Orthorhombic Ti2Co3GeSi3 from first principles

The starting structure is that of TiCoSi (P-62m), with 1/3 of the Ti replaced by Ge in one ordered arrangement.

Structure relaxed by PBE in the program GPAW. Also run on that structure: rSCAN (GPAW). Relaxed separately: the machine-learned potential MACE-MPA-0.

Computing times, on virtual CPUs of a shared server
Method | k-points | One run
PBE (GPAW) | 9×6×6 | 1.8 min on 4 CPUs
rSCAN (GPAW) | 9×6×6 | 3.3 min on 6 CPUs
MACE-MPA-0 | n/a | under 1 s on 1 CPU
One run is the wall time to compute the 9-atom cell from scratch, at fixed geometry with those k-points, plus any analysis of its bands, orbitals and charges, which differs between methods.

A machine-learned potential finds that this structure, once disturbed, distorts and gains at least 14 meV per atom. The density of states is a broadened average over interpolated bands, and can be 20% or more from the value at the Fermi level itself. The properties listed below are for a state with no moment on Co.

The crystal is orthorhombic (Amm2). Its primitive cell in extended XYZ format, in Å:
9
Lattice="3.7219 0 0 0 5.3293 2.9944 0 -5.3293 2.9944" pbc="T T T"
Si 0 -1.809 3.082
Si 0 1.809 3.082
Si 1.861 0 5.785
Ti 1.861 -2.217 1.306
Ti 1.861 2.217 1.306
Co 0 3.983 2.378
Co 0 -3.983 2.378
Co 0 0 1.493
Ge 1.861 0 3.145

Method | Formation energy (eV/atom) | Volume per atom (Å³) | Bulk modulus (GPa) | Density of states within 0.4 eV of E_F (states/eV per atom)
PBE | −0.447 | 13.20 | n/a | 0.77
MACE-MPA-0 | −0.481 | 13.13 | 160 | n/a
rSCAN | n/a | n/a | n/a | 0.70

It has no band gap in PBE, and the states at the Fermi level are mainly Co d and Ti d.

At 0 K, MACE-MPA-0 finds it unstable, with imaginary vibration in a supercell of 72 atoms (down to 57i cm⁻¹).